Trigonal SnCd6S3Se4 from first principles

SnCd6S3Se4 was derived from PbCd6S3Se4 (R3m; itself made from CdSe by substitution) by replacing Pb by Sn.

We optimised the atoms and lattice with plane-wave r2SCAN in VASP, keeping the symmetry. For comparison we relaxed it with PBEsol (VASP) and the machine-learned potential PET-OMAD-S.

Computing times, on virtual CPUs of a shared Intel Xeon server
Method | k-points | One run
r2SCAN (VASP) | 10×10×10 | 5.7 min on 16 CPUs
PBEsol (VASP) | 10×10×10 | 3.4 min on 12 CPUs
PET-OMAD-S | n/a | under 1 s on 1 CPU
One run is the wall time to compute the 14-atom cell from scratch, at fixed geometry with those k-points, plus any analysis of its bands, orbitals and charges, which differs between methods.

A machine-learned potential finds that this structure, once disturbed, distorts and gains at least 25 meV per atom. In a related crystal, the density of states within 0.4 eV of E_F still moved on a denser k-mesh. The formation energy's elemental references include the S8 molecule. The density of states is a broadened average over interpolated bands, and can be 20% or more from the value at the Fermi level itself.

Property | r2SCAN | PBEsol | PET-OMAD-S
Formation energy (eV/atom) | −0.630 | −0.490 | −0.489
Volume per atom (Å³) | 22.42 | 21.73 | 21.72
Bulk modulus (GPa) | n/a | n/a | 69
Density of states within 0.4 eV of E_F (states/eV per atom) | 0.08 | 0.12 | n/a

It has no band gap in r2SCAN.

At 0 K, PET-OMAD-S finds no imaginary vibration in a supercell of 56 atoms.

The crystal is trigonal (R3m). Its primitive cell in POSCAR format:
SnCd6S3Se4
1.0
-3.9893 0 0
1.9946 -3.4548 0
1.9946 1.1516 22.7737
S Se Cd Sn
3 4 6 1
Direct
0.8586 0.9293 0.7878
0.4363 0.2181 0.6544
0.7123 0.3562 0.0685
0.2855 0.6428 0.9283
0.9992 0.4996 0.4988
0.5697 0.7848 0.3545
0.1391 0.0696 0.2087
0.0006 0.0003 0.0009
0.5708 0.2854 0.8563
0.148 0.574 0.7219
0.2834 0.1417 0.4251
0.8534 0.4267 0.2801
0.4236 0.7118 0.1354
0.7195 0.8597 0.5792